Relaxed structures: NiSc

Biaxial strain was applied to NiSc in the (001) plane. Positive strain is tensile. The atoms and the rest of the lattice relaxed, so that the only stress is the imposed one.

NiSc (Pm-3m), -3% biaxial strain in the (001) plane, relaxed in r2SCAN (VASP):
{"group": "P4/mmm", "cell": {"a": 3.056, "c": 3.239}, "sites": [["Ni", "1a", 0, 0, 0], ["Sc", "1d", 0.5, 0.5, 0.5]]}

NiSc (Pm-3m), -3% biaxial strain in the (001) plane, relaxed in PBEsol (VASP):
{"group": "P4/mmm", "cell": {"a": 3.031, "c": 3.211}, "sites": [["Ni", "1a", 0, 0, 0], ["Sc", "1d", 0.5, 0.5, 0.5]]}

NiSc (Pm-3m), -3% biaxial strain in the (001) plane, relaxed in LDA (GPAW):
{"group": "P4/mmm", "cell": {"a": 2.989, "c": 3.175}, "sites": [["Ni", "1a", 0, 0, 0], ["Sc", "1d", 0.5, 0.5, 0.5]]}

NiSc (Pm-3m), -1.5% biaxial strain in the (001) plane, relaxed in r2SCAN (VASP):
{"group": "P4/mmm", "cell": {"a": 3.103, "c": 3.193}, "sites": [["Ni", "1a", 0, 0, 0], ["Sc", "1d", 0.5, 0.5, 0.5]]}

NiSc (Pm-3m), -1.5% biaxial strain in the (001) plane, relaxed in PBEsol (VASP):
{"group": "P4/mmm", "cell": {"a": 3.077, "c": 3.166}, "sites": [["Ni", "1a", 0, 0, 0], ["Sc", "1d", 0.5, 0.5, 0.5]]}

NiSc (Pm-3m), -1.5% biaxial strain in the (001) plane, relaxed in LDA (GPAW):
{"group": "P4/mmm", "cell": {"a": 3.035, "c": 3.126}, "sites": [["Ni", "1a", 0, 0, 0], ["Sc", "1d", 0.5, 0.5, 0.5]]}

NiSc (Pm-3m), +1.5% biaxial strain in the (001) plane, relaxed in r2SCAN (VASP):
{"group": "P4/mmm", "cell": {"a": 3.198, "c": 3.102}, "sites": [["Ni", "1a", 0, 0, 0], ["Sc", "1d", 0.5, 0.5, 0.5]]}

NiSc (Pm-3m), +1.5% biaxial strain in the (001) plane, relaxed in PBEsol (VASP):
{"group": "P4/mmm", "cell": {"a": 3.171, "c": 3.078}, "sites": [["Ni", "1a", 0, 0, 0], ["Sc", "1d", 0.5, 0.5, 0.5]]}

NiSc (Pm-3m), +1.5% biaxial strain in the (001) plane, relaxed in LDA (GPAW):
{"group": "P4/mmm", "cell": {"a": 3.128, "c": 3.033}, "sites": [["Ni", "1a", 0, 0, 0], ["Sc", "1d", 0.5, 0.5, 0.5]]}

NiSc (Pm-3m), +3% biaxial strain in the (001) plane, relaxed in r2SCAN (VASP):
{"group": "P4/mmm", "cell": {"a": 3.245, "c": 3.051}, "sites": [["Ni", "1a", 0, 0, 0], ["Sc", "1d", 0.5, 0.5, 0.5]]}

NiSc (Pm-3m), +3% biaxial strain in the (001) plane, relaxed in PBEsol (VASP):
{"group": "P4/mmm", "cell": {"a": 3.218, "c": 3.028}, "sites": [["Ni", "1a", 0, 0, 0], ["Sc", "1d", 0.5, 0.5, 0.5]]}

NiSc (Pm-3m), +3% biaxial strain in the (001) plane, relaxed in LDA (GPAW):
{"group": "P4/mmm", "cell": {"a": 3.174, "c": 2.984}, "sites": [["Ni", "1a", 0, 0, 0], ["Sc", "1d", 0.5, 0.5, 0.5]]}

NiSc (Pm-3m), +3% biaxial strain in the (001) plane, other dimensions held, relaxed in r2SCAN (VASP):
{"group": "P4/mmm", "cell": {"a": 3.245, "c": 3.151}, "sites": [["Ni", "1a", 0, 0, 0], ["Sc", "1d", 0.5, 0.5, 0.5]]}

NiSc (Pm-3m), +3% biaxial strain in the (001) plane, other dimensions held, relaxed in PBEsol (VASP):
{"group": "P4/mmm", "cell": {"a": 3.218, "c": 3.124}, "sites": [["Ni", "1a", 0, 0, 0], ["Sc", "1d", 0.5, 0.5, 0.5]]}

NiSc (Pm-3m), +3% biaxial strain in the (001) plane, other dimensions held, relaxed in LDA (GPAW):
{"group": "P4/mmm", "cell": {"a": 3.174, "c": 3.081}, "sites": [["Ni", "1a", 0, 0, 0], ["Sc", "1d", 0.5, 0.5, 0.5]]}
